Relaxed structures from a DFT study of Au on Si's site in Si3N4 (P31c)

They can include metastable forms and reference structures, such as a clean host or a free molecule. Learned potentials proposed many of the starting structures, and made any amorphous part.

A periodic cell (AuN48Si35, charge -1), relaxed in r2SCAN:
84
Lattice="3.8763 -6.7139 5.6197 -7.7525 0 5.6197 -3.8763 -6.7139 -5.6197" pbc="T T T"
N -3.843 -6.786 -3.971
N -2.651 -8.897 -2.607
N -2.623 -4.591 -2.597
N -6.366 -6.759 -2.546
N -4.998 -9.356 -1.276
N -1.015 -6.304 -1.283
N -1.153 -2.648 -1.283
Si -3.514 -8.434 -1.179
N -3.875 -6.712 -1.182
N -8.819 -6.363 -1.229
Si -2.567 -5.572 -1.161
N -5.638 -4.421 -1.175
Si -5.515 -6.155 -1.149
Si -6.158 -9.598 -0.008
Si -7.973 -7.256 0.009
Si -0.186 -7.152 -0.031
Si -5.231 -3.276 0.034
Si -2.304 -2.885 0.008
Au -1.023 -10.003 0.164
N -2.623 -8.715 0.229
N -6.325 -6.746 0.242
N -2.682 -4.572 0.225
N -5.567 -9.028 1.541
N -8.773 -7.027 1.544
N -1.007 -7.001 1.509
N -1.682 -2.322 1.537
Si -10.288 -7.889 1.644
N -5.018 -4.082 1.557
Si 0.268 -11.803 1.726
Si -2.523 -7.828 1.651
Si -5.491 -7.294 1.657
N -3.865 -6.709 1.674
Si -3.555 -5.01 1.658
Si -1.633 -0.573 1.653
N -1.306 -11.222 1.789
N -0.003 -4.51 2.441
N -3.914 -11.203 2.536
N -7.748 -4.465 2.454
Si -4.113 -12.884 2.843
Si -5.241 -10.163 2.81
Si -0.205 -6.191 2.808
Si -7.961 -6.149 2.804
Si 1.588 -3.879 2.762
Si -6.18 -3.82 2.796
Si -1.32 -3.457 2.801
Si -9.104 -3.436 2.786
Si -2.352 -10.581 2.9
N -6.532 -11.301 3.029
N -2.616 -8.859 3.038
N 1.356 -6.889 3.028
N -6.309 -6.658 3.028
N -2.62 -4.596 3.037
N -6.547 -2.138 3.023
N 2.239 -4.62 4.074
N -4.955 -9.362 4.334
N -1.02 -6.411 4.349
N -5.541 -4.381 4.309
Si -6.519 -12.294 4.443
Si -3.516 -8.407 4.448
Si 2.22 -6.222 4.388
Si -5.476 -6.106 4.448
N -3.854 -6.71 4.462
Si -2.538 -5.583 4.459
Si -7.432 -1.729 4.457
N -7.526 -8.671 4.933
N -0.008 -8.963 5.319
N -3.852 -2.219 5.273
Si -6.147 -9.512 5.556
Si -0.218 -7.272 5.631
Si -5.197 -3.26 5.577
N -6.74 -11.188 5.825
N 1.428 -6.785 5.827
N -2.655 -4.571 5.842
N -6.482 -2.13 5.82
N -2.619 -8.81 5.854
N -6.293 -6.62 5.864
N -5.545 -9.028 7.109
N -5.025 -4.073 7.077
N -1.03 -7.018 7.17
Si -2.564 -7.82 7.273
Si -5.512 -7.292 7.253
N -3.882 -6.702 7.281
Si -3.585 -4.993 7.261
N -3.881 -6.767 10.084

A periodic cell (AuN48Si35, charge -1, atomic moments summing to 1.6 μB), relaxed in r2SCAN:
84
Lattice="3.8763 -6.7139 5.6197 -7.7525 0 5.6197 -3.8763 -6.7139 -5.6197" pbc="T T T"
N -3.863 -6.709 -3.987
N -2.698 -8.876 -2.642
N -6.319 -6.682 -2.59
N -2.51 -4.658 -2.571
N -5.024 -9.352 -1.301
N -8.772 -6.393 -1.271
N -1.009 -6.41 -1.26
N -1.137 -2.637 -1.274
Si -3.564 -8.405 -1.2
N -3.879 -6.685 -1.197
Si -5.507 -6.12 -1.151
Si -2.53 -5.606 -1.143
N -5.658 -4.398 -1.14
Au -1.486 -10.368 0.025
Si -6.158 -9.602 -0.009
Si -7.959 -7.258 -0.002
Si -0.231 -7.291 0.009
Si -5.23 -3.246 0.046
Si -2.3 -2.892 -0.005
N -2.752 -8.677 0.234
N -6.317 -6.749 0.227
N -2.666 -4.576 0.229
N -5.575 -9.03 1.539
N -8.764 -7.033 1.535
N -1.049 -7.028 1.529
N -1.688 -2.304 1.523
Si -10.305 -7.835 1.625
N -5.004 -4.054 1.56
Si -1.618 -0.564 1.635
Si 0.355 -11.72 1.718
Si -2.577 -7.819 1.663
Si -5.505 -7.295 1.655
N -3.893 -6.683 1.683
Si -3.56 -5.001 1.656
N -0.955 -10.693 1.973
N -0.037 -4.511 2.394
N -3.842 -11.168 2.515
N -7.71 -4.488 2.488
Si 1.534 -3.841 2.648
Si -4.082 -12.853 2.818
Si -5.213 -10.153 2.815
Si -7.97 -6.17 2.823
Si -0.225 -6.2 2.789
Si -6.162 -3.819 2.802
Si -9.054 -3.457 2.808
Si -1.347 -3.451 2.788
Si -2.289 -10.491 2.937
N -6.493 -11.319 3.025
N 1.347 -6.896 3.001
N -6.326 -6.7 3.038
N -2.636 -4.59 3.039
N -6.53 -2.134 3.025
N -2.687 -8.81 3.067
N 2.222 -4.635 3.929
N -1.021 -6.39 4.342
Si 2.237 -6.253 4.341
N -5.552 -4.393 4.317
N -5.005 -9.357 4.356
Si -7.421 -1.719 4.45
Si -6.449 -12.311 4.456
Si -3.569 -8.396 4.48
N -3.88 -6.696 4.482
Si -5.511 -6.127 4.458
Si -2.555 -5.58 4.459
N -7.632 -8.889 5.216
N 0.003 -8.943 5.315
N -3.844 -2.219 5.256
Si -6.163 -9.63 5.623
Si -0.215 -7.249 5.618
Si -5.189 -3.249 5.552
N -6.329 -6.718 5.846
N 1.44 -6.728 5.813
N -2.648 -4.573 5.845
N -6.474 -2.11 5.815
N -6.536 -11.317 5.864
N -2.618 -8.785 5.86
N -5.025 -4.069 7.043
N -5.493 -9.067 7.134
Si -5.51 -7.338 7.237
N -1.016 -6.994 7.158
Si -2.555 -7.804 7.279
N -3.89 -6.7 7.283
Si -3.577 -4.992 7.264
N -3.863 -6.755 10.065

A periodic cell (AuN48Si35, charge +1), relaxed in r2SCAN:
84
Lattice="3.8763 -6.7139 5.6197 -7.7525 0 5.6197 -3.8763 -6.7139 -5.6197" pbc="T T T"
N -3.867 -6.764 -3.98
N -2.649 -8.88 -2.614
N -6.362 -6.735 -2.564
N -2.624 -4.586 -2.622
N -5.017 -9.348 -1.288
N -1.021 -6.314 -1.291
N -5.614 -4.41 -1.253
N -1.163 -2.622 -1.279
Si -3.548 -8.417 -1.21
N -3.885 -6.707 -1.2
N -8.812 -6.359 -1.248
Si -5.524 -6.147 -1.163
Si -2.581 -5.569 -1.18
Au -1.019 -10.028 -0.11
Si -6.173 -9.592 -0.015
Si -7.979 -7.249 0.004
Si -0.199 -7.023 0.023
Si -5.233 -3.277 0.003
Si -2.315 -2.885 0.002
N -2.575 -8.708 0.161
N -6.336 -6.725 0.232
N -2.684 -4.575 0.207
N -5.565 -9.024 1.525
N -8.791 -6.998 1.532
N -1.019 -6.982 1.536
N -5.033 -4.091 1.528
N -1.699 -2.333 1.536
Si -10.297 -7.864 1.63
Si -2.53 -7.823 1.63
Si -5.503 -7.292 1.643
N -3.87 -6.72 1.636
Si -3.566 -5.012 1.637
Si 0.28 -11.79 1.694
N -1.254 -11.07 1.68
Si -1.645 -0.605 1.667
N -0.038 -4.499 2.425
N -3.92 -11.206 2.495
N -7.746 -4.459 2.46
Si 1.521 -3.853 2.743
Si -4.113 -12.889 2.821
Si -2.37 -10.563 2.841
Si -5.246 -10.16 2.785
Si -0.231 -6.166 2.835
Si -7.962 -6.14 2.792
Si -6.174 -3.806 2.791
Si -1.364 -3.456 2.8
Si -9.088 -3.428 2.808
N -6.557 -11.278 3.026
N -2.638 -8.854 3.001
N 1.383 -6.783 3.024
N -6.325 -6.688 3.035
N -2.642 -4.606 3.027
N -6.555 -2.128 3.017
N 1.965 -4.603 4.244
N -4.968 -9.355 4.317
N -5.544 -4.375 4.31
Si -6.49 -12.302 4.409
Si -3.515 -8.397 4.425
N -3.866 -6.71 4.448
N -1.028 -6.404 4.36
Si -5.479 -6.095 4.435
Si 2.2 -6.264 4.453
Si -2.555 -5.582 4.454
Si -7.434 -1.717 4.451
N -7.515 -8.639 5.207
N -0.013 -8.961 5.297
N -3.869 -2.216 5.295
Si -6.058 -9.528 5.6
Si -0.239 -7.282 5.637
Si -5.212 -3.262 5.594
N -6.759 -11.168 5.768
N -2.626 -8.815 5.83
N -2.673 -4.563 5.831
N -6.495 -2.12 5.822
N 1.413 -6.803 5.858
N -6.293 -6.576 5.878
N -5.527 -9.005 7.138
N -5.043 -4.086 7.124
N -1.039 -7.024 7.166
Si -3.578 -4.995 7.242
Si -2.566 -7.829 7.258
Si -5.494 -7.258 7.255
N -3.871 -6.696 7.272
N -3.892 -6.733 10.079

A periodic cell (AuN48Si35, charge +1, atomic moments summing to 1.6 μB), relaxed in r2SCAN:
84
Lattice="3.8763 -6.7139 5.6197 -7.7525 0 5.6197 -3.8763 -6.7139 -5.6197" pbc="T T T"
N -3.869 -6.761 -3.97
N -2.659 -8.883 -2.612
N -6.348 -6.708 -2.563
N -2.611 -4.594 -2.597
N -5.018 -9.353 -1.282
N -1.021 -6.328 -1.28
N -1.162 -2.629 -1.271
Si -3.547 -8.43 -1.199
N -3.875 -6.716 -1.178
N -8.813 -6.352 -1.233
Si -2.569 -5.577 -1.156
N -5.621 -4.412 -1.199
Si -5.515 -6.146 -1.141
Au -1.057 -10.068 0.002
Si -6.173 -9.595 -0.007
Si -7.979 -7.25 0.013
Si -0.201 -7.084 0.013
Si -5.23 -3.268 0.033
Si -2.315 -2.89 0.009
N -2.611 -8.757 0.201
N -6.334 -6.738 0.24
N -2.684 -4.576 0.223
N -5.57 -9.027 1.536
N -8.794 -7 1.539
N -1.019 -7.016 1.532
N -5.027 -4.088 1.549
N -1.701 -2.324 1.541
Si -10.299 -7.865 1.637
Si 0.295 -11.799 1.73
Si -2.541 -7.835 1.651
Si -5.505 -7.297 1.655
N -3.873 -6.723 1.653
Si -3.567 -5.015 1.653
Si -1.645 -0.595 1.662
N -1.239 -11.045 1.762
N -0.037 -4.506 2.43
N -3.914 -11.196 2.515
N -7.745 -4.464 2.468
Si 1.526 -3.851 2.712
Si -4.112 -12.877 2.835
Si -5.249 -10.157 2.798
Si -0.234 -6.18 2.828
Si -7.965 -6.145 2.803
Si -6.176 -3.812 2.799
Si -1.362 -3.457 2.804
Si -9.086 -3.433 2.814
Si -2.379 -10.554 2.914
N -6.553 -11.284 3.033
N -2.635 -8.849 3.036
N 1.368 -6.817 3.028
N -6.327 -6.689 3.041
N -2.64 -4.606 3.037
N -6.552 -2.133 3.029
N 2.108 -4.601 4.126
N -4.967 -9.361 4.334
N -5.552 -4.381 4.317
Si -6.501 -12.305 4.42
N -1.029 -6.403 4.361
Si 2.218 -6.262 4.423
Si -5.485 -6.101 4.443
Si -3.521 -8.395 4.455
N -3.87 -6.709 4.463
Si -2.555 -5.582 4.463
Si -7.434 -1.727 4.46
N -7.53 -8.683 5.117
N -0.009 -8.953 5.316
N -3.866 -2.214 5.288
Si -6.085 -9.53 5.599
Si -0.233 -7.268 5.642
Si -5.208 -3.259 5.583
N -6.793 -11.175 5.791
N -2.668 -4.566 5.841
N -6.495 -2.123 5.83
N -2.624 -8.808 5.854
N 1.417 -6.758 5.853
N -6.3 -6.622 5.87
N -5.541 -9.021 7.141
N -5.043 -4.087 7.097
N -1.033 -7.015 7.178
Si -2.564 -7.822 7.277
Si -5.5 -7.277 7.26
N -3.879 -6.699 7.284
Si -3.584 -4.995 7.25
N -3.885 -6.75 10.086

A periodic cell (AuN48Si35, charge +3, atomic moments summing to 1.4 μB), relaxed in r2SCAN:
84
Lattice="3.8763 -6.7139 5.6197 -7.7525 0 5.6197 -3.8763 -6.7139 -5.6197" pbc="T T T"
N -3.874 -6.703 -4.002
N -2.765 -8.846 -2.643
N -6.343 -6.698 -2.569
N -2.642 -4.545 -2.578
N -5.069 -9.341 -1.266
N -1.059 -6.384 -1.292
N -1.265 -2.301 -1.28
Si -3.593 -8.425 -1.164
N -3.882 -6.712 -1.184
N -8.793 -6.422 -1.245
Si -2.597 -5.574 -1.182
N -5.591 -4.409 -1.194
Si -5.512 -6.139 -1.139
Au -2.498 -11 0.01
Si -6.186 -9.607 0.032
Si -7.96 -7.262 0.023
Si -0.266 -7.083 0.025
Si -5.242 -3.276 0.043
Si -2.356 -2.895 0.07
N -2.689 -8.912 0.178
N -6.324 -6.75 0.235
N -2.64 -4.58 0.226
N -1.039 -7.076 1.535
N -8.789 -6.993 1.541
N -5.024 -4.119 1.546
N -1.704 -2.293 1.55
Si 0.289 -11.704 1.65
N -5.575 -9.044 1.564
Si -2.574 -7.947 1.605
Si -10.309 -7.802 1.63
Si -5.498 -7.309 1.649
N -3.857 -6.758 1.634
Si -3.562 -5.059 1.646
N -1.154 -10.843 1.708
Si -1.621 -0.555 1.694
N -3.866 -11.205 2.52
N -0.066 -4.516 2.514
N -7.773 -4.415 2.596
Si 1.417 -3.743 2.574
Si -5.22 -10.178 2.81
Si -0.266 -6.219 2.838
Si -7.981 -6.131 2.806
Si -6.146 -3.839 2.821
Si -9.134 -3.387 2.821
Si -1.428 -3.425 2.845
Si -4.108 -12.886 2.854
Si -2.302 -10.542 2.908
N -6.504 -11.343 3.04
N -6.342 -6.671 3.016
N 1.393 -6.737 2.98
N -2.659 -4.613 3.036
N -6.484 -2.154 3.032
N -2.655 -8.86 3.051
N -8.101 -9.316 4.11
N -4.995 -9.366 4.349
Si 2.268 -7.097 4.364
N -1.055 -6.41 4.362
Si -5.504 -6.128 4.423
N -5.541 -4.404 4.354
Si -6.443 -12.316 4.462
Si -3.539 -8.409 4.454
N -3.895 -6.724 4.466
Si -2.596 -5.592 4.463
Si -7.268 -1.727 4.467
N -7.612 -8.839 5.087
N -0.01 -8.929 5.339
N -3.871 -2.236 5.339
Si -5.171 -3.301 5.624
Si -6.017 -9.706 5.652
Si -0.298 -7.255 5.657
N -6.563 -11.297 5.841
N -6.36 -6.686 5.819
N 1.404 -6.655 5.799
N -2.631 -8.818 5.859
N -2.697 -4.583 5.852
N -6.485 -2.184 5.883
N -5.582 -9.008 7.142
Si -5.511 -7.27 7.186
N -1.045 -6.994 7.183
N -5.048 -4.141 7.179
Si -2.561 -7.836 7.274
N -3.89 -6.731 7.276
Si -3.555 -5.041 7.285
N -3.828 -6.786 10.072

A periodic cell (AuN48Si35, charge -2, atomic moments summing to 0.8 μB), relaxed in r2SCAN:
84
Lattice="3.8763 -6.7139 5.6197 -7.7525 0 5.6197 -3.8763 -6.7139 -5.6197" pbc="T T T"
N -3.851 -6.741 -4.003
N -2.699 -8.86 -2.633
N -6.348 -6.709 -2.58
N -2.554 -4.624 -2.592
N -5.025 -9.322 -1.287
N -8.78 -6.396 -1.266
N -1.03 -6.378 -1.26
N -1.14 -2.648 -1.275
Si -3.571 -8.354 -1.191
N -3.912 -6.636 -1.233
Si -5.531 -6.095 -1.165
Si -2.559 -5.575 -1.162
N -5.69 -4.376 -1.148
Au -1.705 -10.188 -0.142
Si -6.157 -9.591 0
Si -7.96 -7.253 -0.003
Si -0.251 -7.271 0.016
Si -5.247 -3.242 0.038
Si -2.302 -2.884 0.003
N -6.322 -6.733 0.23
N -2.673 -4.566 0.232
N -2.805 -8.512 0.259
N -8.764 -7.041 1.536
N -1.678 -2.309 1.531
N -5.588 -9.016 1.552
Si -10.304 -7.853 1.619
N -1.049 -6.977 1.553
N -5.013 -4.038 1.56
Si -1.615 -0.554 1.643
Si 0.312 -11.737 1.68
Si -2.586 -7.757 1.694
Si -5.511 -7.277 1.661
N -3.916 -6.634 1.736
Si -3.564 -4.97 1.668
N -1.103 -10.948 1.865
N -3.868 -11.166 2.522
N -7.724 -4.485 2.484
N 0.012 -4.499 2.496
Si 1.6 -3.839 2.742
Si -4.097 -12.85 2.824
Si -5.223 -10.15 2.822
Si -7.985 -6.167 2.826
Si -0.208 -6.19 2.823
Si -6.172 -3.822 2.802
Si -9.078 -3.453 2.791
Si -1.32 -3.438 2.811
Si -2.291 -10.511 2.885
N -6.481 -11.33 3.022
N 1.345 -6.918 3.028
N -6.342 -6.693 3.048
N -2.619 -4.576 3.047
N -6.534 -2.142 3.021
N -2.677 -8.811 3.061
N 2.435 -4.713 3.898
N -5.546 -4.394 4.316
N -5.026 -9.342 4.355
N -1.028 -6.392 4.361
Si 2.274 -6.286 4.357
Si -6.463 -12.308 4.465
Si -3.576 -8.405 4.476
N -3.883 -6.698 4.493
Si -5.517 -6.128 4.467
Si -2.559 -5.576 4.469
Si -7.412 -1.747 4.455
N -7.677 -8.861 5.22
N -0.005 -8.945 5.32
N -3.844 -2.215 5.26
Si -6.221 -9.621 5.611
Si -0.216 -7.253 5.628
Si -5.183 -3.255 5.562
N 1.44 -6.754 5.812
N -6.471 -2.135 5.817
N -6.534 -11.312 5.859
N -2.631 -8.782 5.862
N -6.344 -6.686 5.862
N -2.659 -4.565 5.851
N -5.516 -9.058 7.122
N -5.016 -4.05 7.061
Si -5.526 -7.332 7.243
N -1.026 -6.996 7.162
Si -2.566 -7.803 7.281
N -3.901 -6.7 7.29
Si -3.588 -4.989 7.285
N -3.837 -6.797 10.082

A periodic cell (AuN48Si35, atomic moments summing to 0.8 μB), relaxed in r2SCAN:
84
Lattice="3.8763 -6.7139 5.6197 -7.7525 0 5.6197 -3.8763 -6.7139 -5.6197" pbc="T T T"
N -3.862 -6.768 -3.977
N -2.658 -8.879 -2.619
N -6.369 -6.741 -2.553
N -2.623 -4.584 -2.607
N -5.011 -9.348 -1.287
N -1.021 -6.3 -1.29
N -1.166 -2.624 -1.288
Si -3.531 -8.425 -1.196
N -3.878 -6.708 -1.187
N -8.822 -6.35 -1.235
Si -5.52 -6.146 -1.154
Si -2.572 -5.566 -1.169
N -5.635 -4.412 -1.195
Si -6.169 -9.588 -0.015
Si -7.98 -7.247 0.007
Si -0.193 -7.125 -0.035
Si -5.235 -3.27 0.026
Si -2.314 -2.881 0
Au -1.024 -10.036 0.057
N -2.604 -8.742 0.195
N -6.333 -6.737 0.234
N -2.687 -4.568 0.216
N -5.569 -9.021 1.531
N -8.789 -7.001 1.534
N -1.005 -7.018 1.508
N -5.025 -4.079 1.548
N -1.697 -2.319 1.532
Si -10.298 -7.865 1.632
Si -2.531 -7.835 1.636
Si -5.499 -7.289 1.647
N -3.866 -6.717 1.647
Si -3.563 -5.01 1.645
Si 0.261 -11.792 1.728
Si -1.645 -0.583 1.66
N -1.284 -11.138 1.769
N -0.026 -4.5 2.419
N -3.922 -11.199 2.517
N -7.753 -4.451 2.452
Si 1.545 -3.848 2.729
Si -4.117 -12.878 2.834
Si -5.247 -10.154 2.798
Si -0.224 -6.176 2.803
Si -7.965 -6.135 2.796
Si -6.182 -3.808 2.793
Si -1.347 -3.451 2.794
Si -9.104 -3.424 2.79
Si -2.369 -10.57 2.893
N -6.551 -11.282 3.024
N -2.63 -8.853 3.024
N 1.376 -6.806 3.019
N -6.316 -6.655 3.019
N -2.631 -4.599 3.028
N -6.555 -2.125 3.02
N 2.106 -4.588 4.136
N -4.953 -9.363 4.328
N -1.024 -6.401 4.344
N -5.55 -4.374 4.309
Si -6.512 -12.288 4.424
Si -3.517 -8.398 4.439
Si 2.208 -6.231 4.425
Si -5.482 -6.098 4.436
N -3.863 -6.705 4.451
Si -2.548 -5.579 4.452
Si -7.44 -1.715 4.451
N -7.52 -8.659 4.96
N -0.014 -8.954 5.309
N -3.864 -2.212 5.28
Si -6.125 -9.493 5.557
Si -0.233 -7.268 5.631
Si -5.209 -3.254 5.578
N -6.797 -11.158 5.792
N -2.623 -8.803 5.845
N 1.415 -6.775 5.844
N -2.664 -4.562 5.831
N -6.493 -2.117 5.817
N -6.298 -6.617 5.857
N -5.559 -9.011 7.117
N -5.039 -4.078 7.09
Si -5.506 -7.271 7.247
N -1.038 -7.011 7.167
Si -3.582 -4.989 7.243
Si -2.567 -7.817 7.267
N -3.88 -6.693 7.272
N -3.891 -6.74 10.08

A periodic cell (AuN48Si35, atomic moments summing to 2.4 μB), relaxed in r2SCAN:
84
Lattice="3.8763 -6.7139 5.6197 -7.7525 0 5.6197 -3.8763 -6.7139 -5.6197" pbc="T T T"
N -3.863 -6.735 -3.991
N -2.692 -8.876 -2.624
N -6.336 -6.687 -2.59
N -2.576 -4.605 -2.585
N -5.045 -9.341 -1.308
N -8.785 -6.385 -1.274
N -1.024 -6.376 -1.276
N -1.152 -2.62 -1.277
Si -3.593 -8.394 -1.21
N -3.893 -6.678 -1.208
Si -5.522 -6.116 -1.161
Si -2.559 -5.582 -1.158
N -5.637 -4.387 -1.199
Au -1.283 -10.144 -0.081
Si -6.173 -9.592 -0.014
Si -7.971 -7.251 -0.004
Si -0.207 -7.172 0.012
Si -5.235 -3.246 0.023
Si -2.312 -2.882 -0.006
N -2.77 -8.677 0.224
N -6.331 -6.728 0.223
N -2.679 -4.568 0.22
N -5.584 -9.019 1.532
N -8.778 -7.019 1.533
N -1.046 -7.011 1.521
N -5.026 -4.059 1.541
N -1.701 -2.305 1.523
Si -10.302 -7.85 1.627
Si -5.515 -7.286 1.647
Si -3.575 -4.993 1.648
Si -1.631 -0.572 1.64
Si 0.354 -11.763 1.691
Si -2.58 -7.804 1.65
N -3.9 -6.681 1.672
N -1.106 -10.896 1.811
N -0.058 -4.503 2.39
N -3.885 -11.178 2.492
N -7.732 -4.474 2.483
Si 1.504 -3.844 2.666
Si -4.098 -12.863 2.81
Si -5.236 -10.149 2.798
Si -7.971 -6.157 2.809
Si -0.237 -6.183 2.799
Si -6.173 -3.807 2.795
Si -9.071 -3.437 2.81
Si -1.371 -3.447 2.784
Si -2.342 -10.517 2.893
N -6.529 -11.294 3.031
N -2.659 -8.822 3.038
N 1.354 -6.85 3.003
N -6.332 -6.692 3.038
N -2.652 -4.587 3.033
N -6.544 -2.126 3.019
N 2.108 -4.629 4.033
N -4.984 -9.354 4.333
N -1.027 -6.385 4.343
N -5.548 -4.381 4.309
Si -6.455 -12.306 4.441
Si 2.224 -6.269 4.379
Si -5.498 -6.107 4.444
Si -7.427 -1.714 4.449
Si -3.547 -8.391 4.455
N -3.876 -6.698 4.465
Si -2.56 -5.573 4.455
N -7.553 -8.782 5.226
N -0.006 -8.94 5.301
N -3.862 -2.214 5.272
Si -6.099 -9.606 5.617
Si -0.227 -7.252 5.619
Si -5.202 -3.252 5.567
N -6.567 -11.28 5.84
N -2.625 -8.79 5.846
N 1.426 -6.741 5.826
N -2.663 -4.563 5.839
N -6.489 -2.116 5.819
N -6.315 -6.64 5.859
N -5.501 -9.036 7.134
N -5.039 -4.073 7.077
Si -5.503 -7.3 7.238
N -1.028 -6.999 7.154
Si -2.562 -7.808 7.269
N -3.885 -6.692 7.278
Si -3.58 -4.988 7.255
N -3.872 -6.74 10.069

A periodic cell (AuN48Si35, charge -1), relaxed in r2SCAN:
84
Lattice="3.8763 -6.7139 5.6197 -7.7525 0 5.6197 -3.8763 -6.7139 -5.6197" pbc="T T T"
N -3.886 -6.727 -3.97
N -2.615 -8.799 -2.584
N -6.333 -6.728 -2.592
N -2.635 -4.607 -2.586
N -1.581 -11.122 -1.29
N -5.079 -9.265 -1.295
N -8.801 -6.449 -1.289
N -1.034 -6.412 -1.333
N -5.59 -4.443 -1.269
N -1.16 -2.624 -1.277
Si -5.503 -6.174 -1.155
Si -2.559 -5.605 -1.152
Si -3.547 -8.429 -1.143
N -3.869 -6.725 -1.142
Si -0.149 -7.21 -0.077
Si -1.377 -10.001 0.028
Si -6.174 -9.603 0.002
Si -7.985 -7.286 -0.013
Si -5.249 -3.273 -0.03
Si -2.322 -2.893 -0.02
N -2.718 -9.035 0.165
N -6.357 -6.752 0.211
N -2.689 -4.563 0.204
N -0.796 -6.584 1.337
N -5.588 -9.036 1.541
N -8.797 -7.002 1.497
N -5.034 -4.003 1.53
N -1.71 -2.311 1.511
N -1.179 -10.843 1.563
Si -10.312 -7.834 1.635
Si -5.525 -7.301 1.644
Si -3.585 -4.961 1.647
Si -1.637 -0.585 1.631
Si 0.298 -11.743 1.661
N -4.026 -6.56 1.723
Au -2.244 -7.751 1.958
N -3.927 -11.312 2.457
N -7.755 -4.467 2.48
N 0.06 -4.349 2.601
Si -4.118 -12.962 2.802
Si -2.38 -10.658 2.805
Si -5.16 -10.142 2.823
Si -7.988 -6.158 2.776
Si -0.126 -6.026 2.784
Si -6.186 -3.809 2.798
Si 1.649 -3.76 2.847
Si -9.112 -3.445 2.815
Si -1.353 -3.395 2.824
N -6.491 -11.314 3.027
N -6.376 -6.717 3.028
N 1.47 -6.65 3.006
N -2.613 -4.568 3.021
N -6.553 -2.132 3.036
N -3.035 -9.108 3.106
N -1.002 -6.41 4.281
N -5.555 -4.404 4.318
Si -6.436 -12.298 4.447
N -5.138 -9.363 4.405
Si -5.473 -6.139 4.393
Si 2.282 -6.125 4.443
Si -2.55 -5.6 4.416
Si -3.678 -8.462 4.528
N -3.856 -6.736 4.458
Si -7.439 -1.709 4.459
N -0.015 -8.956 5.24
N -3.883 -2.255 5.298
N -7.79 -8.928 5.385
Si -0.21 -7.274 5.577
Si -5.226 -3.288 5.614
Si -6.247 -9.614 5.669
N -2.661 -8.849 5.846
N -6.238 -6.766 5.776
N 1.427 -6.736 5.814
N -2.647 -4.591 5.816
N -6.513 -2.135 5.84
N -6.567 -11.308 5.857
N -1.014 -7.09 7.122
N -5.583 -9.024 7.177
Si -5.484 -7.284 7.241
N -5.01 -4.088 7.151
Si -2.56 -7.856 7.258
N -3.851 -6.715 7.266
Si -3.528 -5.009 7.259
N -3.86 -6.728 10.085

A periodic cell (AuN48Si35, charge -1, atomic moments summing to 1.5 μB), relaxed in r2SCAN:
84
Lattice="3.8763 -6.7139 5.6197 -7.7525 0 5.6197 -3.8763 -6.7139 -5.6197" pbc="T T T"
N -3.888 -6.724 -3.97
N -2.623 -8.803 -2.588
N -6.332 -6.731 -2.587
N -2.634 -4.609 -2.587
N -1.605 -11.108 -1.275
N -5.089 -9.278 -1.303
N -8.805 -6.447 -1.29
N -1.027 -6.403 -1.319
N -5.576 -4.448 -1.259
N -1.161 -2.622 -1.275
Si -3.572 -8.423 -1.17
N -3.872 -6.725 -1.156
Si -5.509 -6.174 -1.151
Si -2.56 -5.605 -1.154
Si -0.125 -7.203 -0.076
Si -1.377 -9.988 0.039
Si -6.185 -9.608 -0.001
Si -7.999 -7.29 -0.017
Si -5.25 -3.27 -0.026
Si -2.322 -2.896 -0.018
N -2.753 -9.029 0.16
N -6.376 -6.76 0.204
N -2.685 -4.569 0.206
N -0.725 -6.635 1.372
N -5.599 -9.042 1.536
N -8.8 -7.003 1.502
N -5.035 -4.006 1.535
N -1.709 -2.316 1.512
N -1.18 -10.831 1.567
Si -10.316 -7.832 1.634
Si -5.558 -7.311 1.635
Si -3.596 -4.974 1.637
Si -1.637 -0.588 1.637
Si 0.295 -11.737 1.66
N -4.068 -6.572 1.658
Au -2.277 -7.726 1.887
N -3.917 -11.309 2.464
N -7.758 -4.463 2.48
N 0.056 -4.361 2.592
Si -4.114 -12.957 2.806
Si -2.373 -10.642 2.824
Si -5.146 -10.133 2.826
Si -7.992 -6.152 2.78
Si -0.103 -6.042 2.809
Si -6.188 -3.807 2.801
Si 1.642 -3.764 2.843
Si -9.116 -3.441 2.815
Si -1.36 -3.412 2.814
N -6.485 -11.307 3.027
N -6.381 -6.716 3.027
N 1.497 -6.642 3.021
N -2.617 -4.591 3.01
N -6.554 -2.13 3.041
N -3.012 -9.108 3.124
N -0.979 -6.385 4.305
N -5.558 -4.408 4.318
Si -6.432 -12.29 4.446
N -5.139 -9.352 4.405
N -3.84 -6.739 4.432
Si -5.458 -6.144 4.384
Si -2.538 -5.605 4.419
Si -3.663 -8.468 4.522
Si 2.289 -6.118 4.459
Si -7.442 -1.704 4.46
N -0.014 -8.954 5.249
N -3.893 -2.259 5.296
N -7.796 -8.921 5.374
Si -0.206 -7.271 5.588
Si -5.233 -3.295 5.616
Si -6.249 -9.607 5.666
N -6.212 -6.777 5.763
N 1.432 -6.737 5.823
N -2.653 -4.593 5.813
N -6.516 -2.135 5.842
N -6.57 -11.301 5.856
N -2.661 -8.847 5.856
N -1.01 -7.09 7.13
N -5.592 -9.019 7.18
Si -5.478 -7.281 7.243
N -5.01 -4.09 7.155
Si -2.555 -7.853 7.263
N -3.845 -6.714 7.264
Si -3.525 -5.008 7.261
N -3.855 -6.72 10.092
